Relaxed structures: Pt6Mn5Fe

In Pt6Mn5Fe, every Fe atom was replaced by Al, Cu or Ru. Each began in the structure of Pt6Mn5Fe, and the atoms and the lattice relaxed within its symmetry.

Pt6Mn5Fe (C2/m), spin-polarized, not the ground state, relaxed in PBEsol:
{"group": "C2/m", "cell": {"a": 9.144, "b": 5.523, "c": 8.101, "beta": 123.37}, "sites": [["Fe", "2c", 0, 0, 0.5], ["Mn", "2d", 0, 0.5, 0.5], ["Mn", "8j", 0.2302, 0.2513, 0.1592], ["Pt", "4f", 0.25, 0.25, 0.5], ["Pt", "4i", 0.0146, 0, 0.8302], ["Pt", "4i", 0.0181, 0.5, 0.8337]]}

Pt6Mn5Fe (C2/m), spin-polarized, not the ground state, relaxed in r2SCAN:
{"group": "C2/m", "cell": {"a": 9.195, "b": 5.673, "c": 8.213, "beta": 122.37}, "sites": [["Fe", "2d", 0, 0.5, 0.5], ["Mn", "2c", 0, 0, 0.5], ["Mn", "8j", 0.2219, 0.2502, 0.155], ["Pt", "4f", 0.25, 0.25, 0.5], ["Pt", "4i", 0.0194, 0.5, 0.8273], ["Pt", "4i", 0.0221, 0, 0.8332]]}

Pt6Mn5Al (C2/m), spin-polarized, not the ground state, relaxed in r2SCAN:
{"group": "C2/m", "cell": {"a": 9.176, "b": 5.691, "c": 8.193, "beta": 121.93}, "sites": [["Al", "2c", 0, 0, 0.5], ["Mn", "2d", 0, 0.5, 0.5], ["Mn", "8j", 0.2188, 0.2492, 0.1538], ["Pt", "4f", 0.25, 0.25, 0.5], ["Pt", "4i", 0.0224, 0, 0.826], ["Pt", "4i", 0.0252, 0.5, 0.8345]]}

Pt6Mn5Cu (C2/m), spin-polarized, not the ground state, relaxed in r2SCAN:
{"group": "C2/m", "cell": {"a": 9.221, "b": 5.652, "c": 8.224, "beta": 123.25}, "sites": [["Cu", "2c", 0, 0, 0.5], ["Mn", "2d", 0, 0.5, 0.5], ["Mn", "8j", 0.2242, 0.2519, 0.1576], ["Pt", "4f", 0.25, 0.25, 0.5], ["Pt", "4i", 0.0181, 0, 0.8284], ["Pt", "4i", 0.0229, 0.5, 0.8336]]}

Pt6Mn5Ru (C2/m), spin-polarized, not the ground state, relaxed in r2SCAN (doubtful):
{"group": "C2/m", "cell": {"a": 9.331, "b": 5.622, "c": 8.227, "beta": 123.7}, "sites": [["Mn", "2c", 0, 0, 0.5], ["Mn", "8j", 0.0678, 0.254, 0.8372], ["Pt", "4f", 0.25, 0.25, 0.5], ["Pt", "4i", 0.1813, 0, 0.1663], ["Pt", "4i", 0.187, 0.5, 0.1626], ["Ru", "2d", 0, 0.5, 0.5]]}
